Relaxed structures: Ba2HfSe4

In Ba2HfSe4, every Ba atom was replaced by Ca or Sr. Each began in the structure of Ba2HfSe4, and the atoms and the lattice relaxed within its symmetry.

Ba2HfSe4 (P21/m), relaxed in HSE06 (VASP):
{"group": "P2_1/m", "cell": {"a": 7.468, "b": 7.302, "c": 9.164, "beta": 108.56}, "sites": [["Ba", "2e", 0.2118, 0.75, 0.0488], ["Ba", "2e", 0.2704, 0.75, 0.5678], ["Hf", "2e", 0.2315, 0.25, 0.8003], ["Se", "2e", 0.4095, 0.25, 0.0793], ["Se", "2e", 0.4313, 0.25, 0.6289], ["Se", "4f", 0.0025, 0.5079, 0.737]]}

Ba2HfSe4 (P21/m), relaxed in PBEsol (VASP):
{"group": "P2_1/m", "cell": {"a": 7.306, "b": 7.102, "c": 9.121, "beta": 108.85}, "sites": [["Ba", "2e", 0.2122, 0.75, 0.0486], ["Ba", "2e", 0.2732, 0.75, 0.5692], ["Hf", "2e", 0.2259, 0.25, 0.7986], ["Se", "2e", 0.404, 0.25, 0.081], ["Se", "2e", 0.4277, 0.25, 0.6253], ["Se", "4f", 0.0086, 0.0135, 0.2667]]}

Ca2HfSe4 (P21/m), unstable to distortion according to a learned potential, relaxed in PBEsol (VASP):
{"group": "P2_1/m", "cell": {"a": 6.972, "b": 7.053, "c": 8.052, "beta": 107.0}, "sites": [["Ca", "2e", 0.2059, 0.75, 0.0514], ["Ca", "2e", 0.2234, 0.75, 0.5553], ["Hf", "2e", 0.2594, 0.25, 0.8129], ["Se", "2e", 0.461, 0.25, 0.119], ["Se", "2e", 0.464, 0.25, 0.6123], ["Se", "4f", 0.0013, 0.008, 0.2533]]}

Ca2HfSe4 (P21/m), unstable to distortion according to a learned potential, relaxed in r2SCAN (VASP):
{"group": "P2_1/m", "cell": {"a": 7.076, "b": 7.277, "c": 8.102, "beta": 106.86}, "sites": [["Ca", "2e", 0.2012, 0.75, 0.0493], ["Ca", "2e", 0.2224, 0.75, 0.5553], ["Hf", "2e", 0.2642, 0.25, 0.8136], ["Se", "2e", 0.4641, 0.25, 0.1166], ["Se", "2e", 0.4709, 0.25, 0.6178], ["Se", "4f", 0.008, 0.5027, 0.7483]]}

Sr2HfSe4 (P21/m), unstable to distortion according to a learned potential, relaxed in PBEsol (VASP):
{"group": "P2_1/m", "cell": {"a": 7.16, "b": 7.057, "c": 8.561, "beta": 107.9}, "sites": [["Hf", "2e", 0.2415, 0.25, 0.8064], ["Se", "2e", 0.432, 0.25, 0.1007], ["Se", "2e", 0.4399, 0.25, 0.6161], ["Se", "4f", 0.0045, 0.0115, 0.2583], ["Sr", "2e", 0.2136, 0.75, 0.0525], ["Sr", "2e", 0.25, 0.75, 0.5619]]}

Sr2HfSe4 (P21/m), unstable to distortion according to a learned potential, relaxed in r2SCAN (VASP):
{"group": "P2_1/m", "cell": {"a": 7.269, "b": 7.26, "c": 8.617, "beta": 107.77}, "sites": [["Hf", "2e", 0.245, 0.25, 0.8069], ["Se", "2e", 0.4349, 0.25, 0.0984], ["Se", "2e", 0.4446, 0.25, 0.6203], ["Se", "4f", 0.0035, 0.5066, 0.7435], ["Sr", "2e", 0.2102, 0.75, 0.0512], ["Sr", "2e", 0.2498, 0.75, 0.5619]]}

Sr2HfSe4 (P21/m), held on the lattice of Ba2HfSe4, relaxed in HSE06 (VASP):
{"group": "P2_1/m", "cell": {"a": 7.469, "b": 7.302, "c": 9.163, "beta": 108.55}, "sites": [["Hf", "2e", 0.2548, 0.25, 0.8084], ["Se", "2e", 0.4379, 0.25, 0.0866], ["Se", "2e", 0.4583, 0.25, 0.6381], ["Se", "4f", 0.0171, 0.5049, 0.7441], ["Sr", "2e", 0.2056, 0.75, 0.0453], ["Sr", "2e", 0.2552, 0.75, 0.5648]]}

Sr2HfSe4 (P21/m), held on the lattice of Ba2HfSe4, relaxed in PBEsol (VASP):
{"group": "P2_1/m", "cell": {"a": 7.306, "b": 7.102, "c": 9.12, "beta": 108.84}, "sites": [["Hf", "2e", 0.2486, 0.25, 0.8071], ["Se", "2e", 0.4334, 0.25, 0.0889], ["Se", "2e", 0.4518, 0.25, 0.6329], ["Se", "4f", 0.0051, 0.51, 0.7413], ["Sr", "2e", 0.2062, 0.75, 0.0469], ["Sr", "2e", 0.2578, 0.75, 0.5648]]}

Sr2HfSe4 (P21/m), held on the lattice of Ba2HfSe4, relaxed in r2SCAN (VASP):
{"group": "P2_1/m", "cell": {"a": 7.45, "b": 7.294, "c": 9.193, "beta": 108.65}, "sites": [["Hf", "2e", 0.2517, 0.25, 0.8076], ["Se", "2e", 0.4351, 0.25, 0.0863], ["Se", "2e", 0.4553, 0.25, 0.6369], ["Se", "4f", 0.014, 0.5056, 0.7434], ["Sr", "2e", 0.2055, 0.75, 0.0457], ["Sr", "2e", 0.2577, 0.75, 0.565]]}
